Relaxed structures: BaSrCaRuO6

In BaSrCaRuO6, every Ca atom was replaced by Li, La or Pb. Each began in the structure of BaSrCaRuO6, and the atoms and the lattice relaxed within its symmetry.

BaSrCaRuO6 (F-43m), spin-polarized, not the ground state, unstable to distortion according to a learned potential, relaxed in LDA (Quantum ESPRESSO) (doubtful):
{"group": "F-43m", "cell": {"a": 8.135}, "sites": [["Ba", "4c", 0.25, 0.25, 0.25], ["Ca", "4a", 0, 0, 0], ["O", "24f", 0, 0, 0.2683], ["Ru", "4b", 0, 0, 0.5], ["Sr", "4d", 0.25, 0.25, 0.75]]}

BaSrCaRuO6 (F-43m), spin-polarized, not the ground state, unstable to distortion according to a learned potential, relaxed in r2SCAN+rVV10 (our DFT code):
{"group": "F-43m", "cell": {"a": 8.242}, "sites": [["Ba", "4c", 0.25, 0.25, 0.25], ["Ca", "4a", 0, 0, 0], ["O", "24f", 0, 0, 0.2693], ["Ru", "4b", 0, 0, 0.5], ["Sr", "4d", 0.25, 0.25, 0.75]]}

BaSrLiRuO6 (F-43m), relaxed in PBEsol (VASP):
{"group": "F-43m", "cell": {"a": 7.87}, "sites": [["Ba", "4c", 0.25, 0.25, 0.25], ["Li", "4a", 0, 0, 0], ["O", "24f", 0, 0, 0.2612], ["Ru", "4b", 0, 0, 0.5], ["Sr", "4d", 0.25, 0.25, 0.75]]}

BaSrLiRuO6 (F-43m), relaxed in LDA (Quantum ESPRESSO):
{"group": "F-43m", "cell": {"a": 7.782}, "sites": [["Ba", "4c", 0.25, 0.25, 0.25], ["Li", "4a", 0, 0, 0], ["O", "24f", 0, 0, 0.26], ["Ru", "4b", 0, 0, 0.5], ["Sr", "4d", 0.25, 0.25, 0.75]]}

BaSrLiRuO6 (F-43m), relaxed in r2SCAN+rVV10 (our DFT code):
{"group": "F-43m", "cell": {"a": 7.887}, "sites": [["Ba", "4c", 0.25, 0.25, 0.25], ["Li", "4a", 0, 0, 0], ["O", "24f", 0, 0, 0.2619], ["Ru", "4b", 0, 0, 0.5], ["Sr", "4d", 0.25, 0.25, 0.75]]}

BaSrLiRuO6 (F-43m), relaxed in OFR2 (VASP):
{"group": "F-43m", "cell": {"a": 7.88}, "sites": [["Ba", "4c", 0.25, 0.25, 0.25], ["Li", "4a", 0, 0, 0], ["O", "24f", 0, 0, 0.2607], ["Ru", "4b", 0, 0, 0.5], ["Sr", "4d", 0.25, 0.25, 0.75]]}

BaSrLiRuO6 (F-43m), relaxed in HSE06 (our DFT code):
{"group": "F-43m", "cell": {"a": 7.915}, "sites": [["Ba", "4c", 0.25, 0.25, 0.25], ["Li", "4a", 0, 0, 0], ["O", "24f", 0, 0, 0.265], ["Ru", "4b", 0, 0, 0.5], ["Sr", "4d", 0.25, 0.25, 0.75]]}

BaSrLaRuO6 (F-43m), spin-polarized, not the ground state, unstable to distortion according to a learned potential, relaxed in PBEsol (VASP):
{"group": "F-43m", "cell": {"a": 8.474}, "sites": [["Ba", "4c", 0.25, 0.25, 0.25], ["La", "4a", 0, 0, 0], ["O", "24f", 0, 0, 0.2715], ["Ru", "4b", 0, 0, 0.5], ["Sr", "4d", 0.25, 0.25, 0.75]]}

BaSrLaRuO6 (F-43m), spin-polarized, not the ground state, unstable to distortion according to a learned potential, relaxed in LDA (Quantum ESPRESSO):
{"group": "F-43m", "cell": {"a": 8.407}, "sites": [["Ba", "4c", 0.25, 0.25, 0.25], ["La", "4a", 0, 0, 0], ["O", "24f", 0, 0, 0.272], ["Ru", "4b", 0, 0, 0.5], ["Sr", "4d", 0.25, 0.25, 0.75]]}

BaSrLaRuO6 (F-43m), spin-polarized, not the ground state, unstable to distortion according to a learned potential, relaxed in r2SCAN+rVV10 (our DFT code):
{"group": "F-43m", "cell": {"a": 8.503}, "sites": [["Ba", "4c", 0.25, 0.25, 0.25], ["La", "4a", 0, 0, 0], ["O", "24f", 0, 0, 0.272], ["Ru", "4b", 0, 0, 0.5], ["Sr", "4d", 0.25, 0.25, 0.75]]}

BaSrLaRuO6 (F-43m), spin-polarized, not the ground state, unstable to distortion according to a learned potential, relaxed in OFR2 (VASP):
{"group": "F-43m", "cell": {"a": 8.484}, "sites": [["Ba", "4c", 0.25, 0.25, 0.25], ["La", "4a", 0, 0, 0], ["O", "24f", 0, 0, 0.2712], ["Ru", "4b", 0, 0, 0.5], ["Sr", "4d", 0.25, 0.25, 0.75]]}

BaSrLaRuO6 (F-43m), spin-polarized, not the ground state, unstable to distortion according to a learned potential, relaxed in HSE06 (our DFT code):
{"group": "F-43m", "cell": {"a": 8.501}, "sites": [["Ba", "4c", 0.25, 0.25, 0.25], ["La", "4a", 0, 0, 0], ["O", "24f", 0, 0, 0.2727], ["Ru", "4b", 0, 0, 0.5], ["Sr", "4d", 0.25, 0.25, 0.75]]}

BaSrPbRuO6 (F-43m), spin-polarized, not the ground state, unstable to distortion according to a learned potential, relaxed in PBEsol (VASP):
{"group": "F-43m", "cell": {"a": 8.328}, "sites": [["Ba", "4c", 0.25, 0.25, 0.25], ["O", "24f", 0, 0, 0.2659], ["Pb", "4a", 0, 0, 0], ["Ru", "4b", 0, 0, 0.5], ["Sr", "4d", 0.25, 0.25, 0.75]]}

BaSrPbRuO6 (F-43m), spin-polarized, not the ground state, unstable to distortion according to a learned potential, relaxed in LDA (Quantum ESPRESSO):
{"group": "F-43m", "cell": {"a": 8.214}, "sites": [["Ba", "4c", 0.25, 0.25, 0.25], ["O", "24f", 0, 0, 0.2637], ["Pb", "4a", 0, 0, 0], ["Ru", "4b", 0, 0, 0.5], ["Sr", "4d", 0.25, 0.25, 0.75]]}

BaSrPbRuO6 (F-43m), spin-polarized, not the ground state, unstable to distortion according to a learned potential, relaxed in r2SCAN+rVV10 (our DFT code):
{"group": "F-43m", "cell": {"a": 8.333}, "sites": [["Ba", "4c", 0.25, 0.25, 0.25], ["O", "24f", 0, 0, 0.2655], ["Pb", "4a", 0, 0, 0], ["Ru", "4b", 0, 0, 0.5], ["Sr", "4d", 0.25, 0.25, 0.75]]}

BaSrPbRuO6 (F-43m), spin-polarized, not the ground state, unstable to distortion according to a learned potential, relaxed in OFR2 (VASP):
{"group": "F-43m", "cell": {"a": 8.342}, "sites": [["Ba", "4c", 0.25, 0.25, 0.25], ["O", "24f", 0, 0, 0.2658], ["Pb", "4a", 0, 0, 0], ["Ru", "4b", 0, 0, 0.5], ["Sr", "4d", 0.25, 0.25, 0.75]]}

BaSrPbRuO6 (F-43m), spin-polarized, not the ground state, unstable to distortion according to a learned potential, relaxed in HSE06 (our DFT code):
{"group": "F-43m", "cell": {"a": 8.335}, "sites": [["Ba", "4c", 0.25, 0.25, 0.25], ["O", "24f", 0, 0, 0.2664], ["Pb", "4a", 0, 0, 0], ["Ru", "4b", 0, 0, 0.5], ["Sr", "4d", 0.25, 0.25, 0.75]]}
